Relaxed structures: Cd4Zn2S3Se3

One point defect at a time was put into Cd4Zn2S3Se3: Se vacancy (next to 1 Cd and 3 Zn); Se vacancy (next to 4 Cd); Cd vacancy (site 3 of 4). The perfect cell has 36 atoms. Its lattice was held, and the atoms relaxed.

Cd4Zn2S3Se3 (P3m1), relaxed in PBEsol (VASP):
{"group": "P3m1", "cell": {"a": 4.091, "c": 20.31}, "sites": [["Cd", "1b", "1/3", "2/3", 0.1688], ["Cd", "1b", "1/3", "2/3", 0.8421], ["Cd", "1c", "2/3", "1/3", 0.3357], ["Cd", "1c", "2/3", "1/3", 0.6603], ["S", "1b", "1/3", "2/3", 0.2923], ["S", "1b", "1/3", "2/3", 0.6174], ["S", "1b", "1/3", "2/3", 0.9661], ["Se", "1c", "2/3", "1/3", 0.1167], ["Se", "1c", "2/3", "1/3", 0.4654], ["Se", "1c", "2/3", "1/3", 0.7894], ["Zn", "1b", "1/3", "2/3", 0.5032], ["Zn", "1c", "2/3", "1/3", 0.9965]]}

A neutral Se vacancy (next to 1 Cd and 3 Zn) in Cd4Zn2S3Se3 (P3m1), 36-atom cell, relaxed in PBEsol (VASP):
35
Lattice="0 7.0852 0 -6.136 -3.5426 0 0 0 20.3097" pbc="T T T"
Se 0 2.468 2.346
Se -2.083 -1.046 2.446
Se -4.052 2.497 2.446
Cd 0 4.826 3.427
Cd -4.148 -2.215 3.56
Cd -1.988 1.327 3.56
S 0 4.849 5.932
S -4.266 -2.078 6.078
S -1.87 1.464 6.078
Cd -2.074 -0.986 6.615
Cd -4.062 2.557 6.615
Cd 0 2.746 7.553
Se -4.134 2.279 9.315
Se -2.002 5.822 9.315
Zn 0 4.207 9.773
Zn -2.512 0.842 10.313
Zn -3.623 4.385 10.313
S 0 4.523 12.223
S -2.051 1.031 12.522
S -4.085 4.574 12.522
Cd -4.182 2.159 13.341
Cd -1.954 5.701 13.341
Cd 0 2.3 13.365
Se -4.113 2.31 15.967
Se 0 2.34 15.989
Se -2.022 5.853 15.967
Cd -2.055 1.141 17.063
Cd -4.08 4.684 17.063
Cd 0 4.699 17.137
S -4.082 -2.318 19.591
S -2.054 1.225 19.591
S 0 4.784 19.646
Zn 0 2.399 20.231
Zn -2.061 -1.117 20.304
Zn -4.075 2.426 20.304

A neutral Se vacancy (next to 4 Cd) in Cd4Zn2S3Se3 (P3m1), 36-atom cell, relaxed in PBEsol (VASP):
{"group": "P31m", "cell": {"a": 7.085, "c": 20.31}, "sites": [["Cd", "1a", 0, 0, 0.3343], ["Cd", "1a", 0, 0, 0.6821], ["Cd", "2b", "1/3", "2/3", 0.3393], ["Cd", "2b", "1/3", "2/3", 0.6665], ["Cd", "3c", 0, 0.2624, 0.8296], ["Cd", "3c", 0, 0.3393, 0.1661], ["S", "3c", 0, 0.3236, 0.626], ["S", "3c", 0, 0.3245, 0.9565], ["S", "3c", 0, 0.3366, 0.2919], ["Se", "1a", 0, 0, 0.1166], ["Se", "1a", 0, 0, 0.4667], ["Se", "2b", "1/3", "2/3", 0.1093], ["Se", "2b", "1/3", "2/3", 0.4714], ["Se", "2b", "1/3", "2/3", 0.7959], ["Zn", "1a", 0, 0, 0.9957], ["Zn", "2b", "1/3", "2/3", 0.9861], ["Zn", "3c", 0, 0.3277, 0.51]]}

A neutral Cd vacancy (site 3 of 4) in Cd4Zn2S3Se3 (P3m1), 36-atom cell, spin-polarized, relaxed in PBEsol (VASP):
{"group": "P31m", "cell": {"a": 7.085, "c": 20.31}, "sites": [["Cd", "1a", 0, 0, 0.1675], ["Cd", "2b", "1/3", "2/3", 0.1677], ["Cd", "2b", "1/3", "2/3", 0.8351], ["Cd", "3c", 0, 0.6663, 0.3369], ["Cd", "3c", 0, 0.67, 0.667], ["S", "1a", 0, 0, 0.2919], ["S", "1a", 0, 0, 0.6182], ["S", "1a", 0, 0, 0.9596], ["S", "2b", "1/3", "2/3", 0.2917], ["S", "2b", "1/3", "2/3", 0.622], ["S", "2b", "1/3", "2/3", 0.9619], ["Se", "3c", 0, 0.6653, 0.467], ["Se", "3c", 0, 0.6664, 0.1136], ["Se", "3c", 0, 0.7133, 0.7952], ["Zn", "1a", 0, 0, 0.5048], ["Zn", "2b", "1/3", "2/3", 0.5076], ["Zn", "3c", 0, 0.6778, 0.9889]]}
